Relaxed structures: SrVNiAs2

In SrVNiAs2, one Ni atom in 5 was replaced by Cu, Zn or Pt. All runs used one cell of 25 atoms, in which the atoms and the lattice relaxed.

SrVNiAs2 (I-4m2), spin-polarized, relaxed in r2SCAN:
{"group": "I-4m2", "cell": {"a": 3.972, "c": 12.528}, "sites": [["As", "4e", 0, 0, 0.3592], ["Ni", "2c", 0, 0.5, 0.25], ["Sr", "2a", 0, 0, 0], ["V", "2d", 0, 0.5, 0.75]]}

Cu substituting for Ni in SrVNiAs2 (I-4m2), 1 in 5, spin-polarized, relaxed in r2SCAN:
{"group": "I-4", "cell": {"a": 8.892, "c": 12.611}, "sites": [["As", "4e", 0, 0, 0.3597], ["As", "8g", 0.0999, 0.6998, 0.1411], ["As", "8g", 0.1022, 0.7057, 0.8602], ["Cu", "2d", 0, 0.5, 0.75], ["Ni", "8g", 0.099, 0.1999, 0.2514], ["Sr", "2a", 0, 0, 0], ["Sr", "8g", 0.1001, 0.7006, 0.4992], ["V", "2c", 0, 0.5, 0.25], ["V", "8g", 0.1005, 0.1993, 0.7496]]}

Cu substituting for Ni in SrVNiAs2 (I-4m2), 1 in 5, spin-polarized, relaxed in PBEsol:
{"group": "I-4", "cell": {"a": 8.797, "c": 12.305}, "sites": [["As", "4e", 0, 0, 0.3618], ["As", "8g", 0.0998, 0.7003, 0.8609], ["As", "8g", 0.1023, 0.7057, 0.1372], ["Cu", "2c", 0, 0.5, 0.25], ["Ni", "8g", 0.0993, 0.1999, 0.7486], ["Sr", "2a", 0, 0, 0], ["Sr", "8g", 0.0999, 0.7006, 0.5008], ["V", "2d", 0, 0.5, 0.75], ["V", "8g", 0.1002, 0.1997, 0.2504]]}

Zn substituting for Ni in SrVNiAs2 (I-4m2), 1 in 5, spin-polarized, relaxed in r2SCAN:
{"group": "I-4", "cell": {"a": 8.902, "c": 12.689}, "sites": [["As", "4e", 0, 0, 0.3605], ["As", "8g", 0.0991, 0.6996, 0.1407], ["As", "8g", 0.1042, 0.7099, 0.8615], ["Ni", "8g", 0.0984, 0.2001, 0.2524], ["Sr", "2a", 0, 0, 0], ["Sr", "8g", 0.0995, 0.7017, 0.4976], ["V", "2c", 0, 0.5, 0.25], ["V", "8g", 0.1011, 0.1977, 0.7496], ["Zn", "2d", 0, 0.5, 0.75]]}

Zn substituting for Ni in SrVNiAs2 (I-4m2), 1 in 5, spin-polarized, relaxed in PBEsol:
{"group": "I-4", "cell": {"a": 8.792, "c": 12.409}, "sites": [["As", "4e", 0, 0, 0.3618], ["As", "8g", 0.0995, 0.7007, 0.8608], ["As", "8g", 0.1049, 0.7107, 0.1352], ["Ni", "8g", 0.0987, 0.2001, 0.7477], ["Sr", "2a", 0, 0, 0], ["Sr", "8g", 0.0989, 0.7015, 0.5021], ["V", "2d", 0, 0.5, 0.75], ["V", "8g", 0.1001, 0.1997, 0.2504], ["Zn", "2c", 0, 0.5, 0.25]]}

Pt substituting for Ni in SrVNiAs2 (I-4m2), 1 in 5, spin-polarized, relaxed in r2SCAN:
{"group": "I-4", "cell": {"a": 8.942, "c": 12.506}, "sites": [["As", "4e", 0, 0, 0.3609], ["As", "8g", 0.0998, 0.6993, 0.8596], ["As", "8g", 0.1062, 0.7128, 0.1397], ["Ni", "8g", 0.0956, 0.2018, 0.747], ["Pt", "2c", 0, 0.5, 0.25], ["Sr", "2a", 0, 0, 0], ["Sr", "8g", 0.0974, 0.6982, 0.4963], ["V", "2d", 0, 0.5, 0.75], ["V", "8g", 0.1009, 0.1977, 0.2503]]}

Pt substituting for Ni in SrVNiAs2 (I-4m2), 1 in 5, spin-polarized, relaxed in PBEsol:
{"group": "I-4", "cell": {"a": 8.859, "c": 12.195}, "sites": [["As", "4e", 0, 0, 0.3639], ["As", "8g", 0.0985, 0.7, 0.8619], ["As", "8g", 0.1067, 0.7133, 0.1385], ["Ni", "8g", 0.0957, 0.2023, 0.7453], ["Pt", "2c", 0, 0.5, 0.25], ["Sr", "2a", 0, 0, 0], ["Sr", "8g", 0.0976, 0.6979, 0.4962], ["V", "2d", 0, 0.5, 0.75], ["V", "8g", 0.1009, 0.1964, 0.2504]]}
